Tetragonal Mg3SnSe2Te2 from first principles

Mg3SnSe2Te2 was built from Pb3SnSe2Te2 (P4/mmm; itself made from Pb3SnTe4 by substitution) by replacing Pb by Mg.

r2SCAN: meta-GGA DFT (VASP), gave the structure
PBEsol: plane-wave DFT (VASP), relaxed for itself
PET-OMAD-S: machine-learned potential, relaxed for itself

Computing times, on virtual CPUs of a shared Intel Xeon server
Method | k-points | One run
r2SCAN (VASP) | 10×10×3 | 6.5 min on 2 CPUs
PBEsol (VASP) | 10×10×3 | 2.6 min on 1 CPU
mBEEF (VASP) | 10×10×3 | 9.8 min on 1 CPU
HSE06 (VASP) | 5×5×2 | 6.1 min on 12 CPUs
PET-OMAD-S | n/a | under 1 s on 1 CPU
One run is the wall time to compute the 8-atom cell from scratch, at fixed geometry with those k-points, plus any analysis of its bands, orbitals and charges, which differs between methods.

A machine-learned potential finds that this structure, once disturbed, distorts and gains at least 26 meV per atom.

The crystal is tetragonal (P4/mmm). Its primitive cell in fractional coordinates:
a, b, c = 4.204, 4.204, 11.497 Å; α, β, γ = 90°, 90°, 90°
Se 0 0 0.2593
Se 0 0 0.7407
Sn 0 0 0
Te 0.5 0.5 0
Te 0.5 0.5 0.5
Mg 0.5 0.5 0.7459
Mg 0 0 0.5
Mg 0.5 0.5 0.2541

Sn has 2 Se at 2.98 and 4 Te at 2.97 Å.

At 0 K, PET-OMAD-S finds it unstable, with imaginary vibration at the zone centre (down to 44i cm⁻¹).

Method | Formation energy (eV/atom) | Volume per atom (Å³)
r2SCAN | −0.898 | 25.40
PBEsol | −0.787 | 24.89
PET-OMAD-S | −0.803 | 24.68

It has no band gap in r2SCAN.